Relaxed structures: Al2PAs

Biaxial strain was applied to Al2PAs in the (11-20) plane. Positive strain is tensile. Indices refer to the conventional cell of the ordered crystal (R3m). On the cubic axes of the simpler crystal in which P and As aren't told apart, (11-20) is of the type {110}. The atoms and the rest of the lattice relaxed, so that the only stress is the imposed one.

Al2PAs (R3m), -1.2% biaxial strain in the (11-20) plane, relaxed in PBEsol (VASP):
{"group": "Cm", "cell": {"a": 6.745, "b": 3.974, "c": 6.747, "beta": 109.47}, "sites": [["Al", "2a", 0.0034, 0, 0.007], ["Al", "2a", 0.4982, 0, 0.4915], ["As", "2a", 0.1236, 0.5, 0.8746], ["P", "2a", 0.1247, 0, 0.3769]]}

Al2PAs (R3m), -2.4% biaxial strain in the (11-20) plane, relaxed in PBEsol (VASP):
{"group": "Cm", "cell": {"a": 6.663, "b": 4.009, "c": 6.665, "beta": 109.47}, "sites": [["Al", "2a", 0.0044, 0, 0.0061], ["Al", "2a", 0.4991, 0, 0.4904], ["As", "2a", 0.1225, 0.5, 0.8754], ["P", "2a", 0.1239, 0, 0.378]]}

Al2PAs (R3m), -3.6% biaxial strain in the (11-20) plane, relaxed in PBEsol (VASP):
{"group": "Cm", "cell": {"a": 6.581, "b": 4.048, "c": 6.583, "beta": 109.47}, "sites": [["Al", "2a", 0.0004, 0.5, 0.4892], ["Al", "2a", 0.0054, 0, 0.0052], ["As", "2a", 0.121, 0.5, 0.8763], ["P", "2a", 0.1232, 0, 0.3793]]}

Al2PAs (R3m), -3.6% biaxial strain in the (11-20) plane, other dimensions held, relaxed in PBEsol (VASP):
{"group": "Cm", "cell": {"a": 6.581, "b": 3.942, "c": 6.583, "beta": 109.47}, "sites": [["Al", "2a", 0.0043, 0, 0.0064], ["Al", "2a", 0.4992, 0, 0.4902], ["As", "2a", 0.1223, 0.5, 0.8749], ["P", "2a", 0.1242, 0, 0.3784]]}
